Crystal record: MnCoNi2 (C2/m)

MnCoNi2 was modelled from FeCoNi2 (C2/m; itself made from Fe by substitution) by replacing Fe by Mn.

LDA: plane-wave DFT (VASP), gave the structure
SevenNet-l3i5: machine-learned potential, relaxed for itself
LAK: meta-GGA DFT (VASP), at the LDA geometry
PBEsol: plane-wave DFT (GPAW), at the LDA geometry

Computing times, on virtual CPUs of a shared server
Method | k-points | One run
LDA (VASP) | 15×15×8 | not given
PBEsol (GPAW) | 15×15×8 | 14 min on 8 CPUs
LAK (VASP) | 15×15×8 | not given
SevenNet-l3i5 | n/a | under 1 s on 1 CPU
One run is the wall time to compute the 4-atom cell from scratch, at fixed geometry with those k-points, plus any analysis of its bands, orbitals and charges, which differs between methods.

The density of states is a broadened average over interpolated bands, and can be 20% or more from the value at the Fermi level itself. The formation energy's elemental references include antiferromagnetic fcc Mn. The Fermi velocity is from interpolated bands, which at times puts it 10 to 20% too low. Bulk MnCoNi2 was computed with parallel spins. At its relaxed geometry under LDA, one antiparallel start ends within 15 meV per magnetic atom, so the true order is left open.

The crystal is monoclinic, C2/m (No. 12), with a = 8.048 Å, b = 2.396 Å, c = 4.170 Å, β = 99.7°. Its sites are Mn 2a (0, 0, 0); Co 2d (0, 1/2, 1/2); Ni 4i (0.750, 0, 0.247).

Property | Method and value
Formation energy (eV/atom) | LDA gives 0.039, SevenNet-l3i5 gives 0.015
Spin moment per atom (μB) | LDA gives 0.18, LAK gives 1.61, PBEsol gives 0.24
Volume per atom (Å³) | LDA gives 9.91, SevenNet-l3i5 gives 10.98
Bulk modulus (GPa) | SevenNet-l3i5 gives 162
Density of states at E_F (states/eV per atom) | LDA gives 1.59, LAK gives 0.64, PBEsol gives 1.47
Mean Fermi velocity (10⁵ m/s) | LDA gives 2.1, LAK gives 3.8, PBEsol gives 2.2

It has no band gap in LDA, and the states at the Fermi level are mainly Ni d, Co d and Mn d.

At 0 K, SevenNet-l3i5 finds no imaginary vibration in a supercell of 32 atoms. In LDA it is unstable against its elements.